Monoclinic AgHg2InS4 from first principles

The starting structure is a calculated one, made by putting other elements into a structure from the Materials Project or the Crystallography Open Database and relaxing it with the learned potential PET-OMat.

Structure relaxed by r2SCAN in our DFT code. Also run on that structure: the hybrid HSE06 (our DFT code). Relaxed separately: PBEsol (our DFT code).

Computing times, on virtual CPUs of a shared AMD EPYC server
Method | k-points | One run
r2SCAN (our DFT code) | 6×4×6 | 88 s on 1 CPU
r2SCAN (VASP) | 6×4×6 | not given
PBEsol (our DFT code) | 6×4×6 | 67 s on 1 CPU
MS-PBEl (VASP) | 6×4×6 | not given
r2SCAN+D3(BJ)+SOC (our DFT code) | 6×4×6 | 1.6 min on 2 CPUs
HSE06 (our DFT code) | 4×2×4 | 1.7 min on 1 CPU
HSEsol (our DFT code) | 4×2×4 | 98 s on 1 CPU
One run is the wall time to compute the 8-atom cell from scratch, at fixed geometry with those k-points, plus any analysis of its bands, orbitals and charges, which differs between methods. Semilocal runs correct the energies, forces and stresses of HSE06 (our DFT code) and HSEsol (our DFT code) for a coarse k-mesh, and a single run's time leaves them out.

Spin-orbit coupling is left out of the properties listed below, though the crystal holds Hg. The formation energy's elemental references include the S8 molecule. The HSE06 k-mesh is coarse, which can put its gap about 0.1 eV off.

{"space_group": "Cm (No. 8)", "abc_angstrom": [15.21, 4.147, 7.21], "angles": [90, 116.86, 90], "sites": [["S", "2a", 0.0496, 0, 0.6977], ["S", "2a", 0.3121, 0, 0.2981], ["S", "2a", 0.5635, 0, 0.2188], ["S", "2a", 0.8144, 0, 0.8149], ["Ag", "2a", 0.0012, 0, 0.9993], ["In", "2a", 0.4961, 0, 0.4685], ["Hg", "2a", 0.242, 0, 0.8868], ["Hg", "2a", 0.7493, 0, 0.4284]]}

In has 4 S at 2.44 to 2.55 Å; Ag has 4 S at 2.52 to 2.59 Å; Hg has 4 S at 2.50 to 2.66 Å.

Band gap (eV): r2SCAN gives 0.06, HSE06 gives 0.68, PBEsol gives 0.00
Formation energy (eV/atom): r2SCAN gives −0.391, PBEsol gives −0.302
Volume per atom (Å³): r2SCAN gives 25.36, PBEsol gives 24.62
Bulk modulus (GPa): PBEsol gives 57
Harmonic-mean electron mass (m_e): HSE06 gives 0.101
Harmonic-mean hole mass (m_e): HSE06 gives 0.32

The r2SCAN gap is so narrow that the bands may be crossed or inverted.

At 0 K, PBEsol finds no imaginary vibration at the zone centre.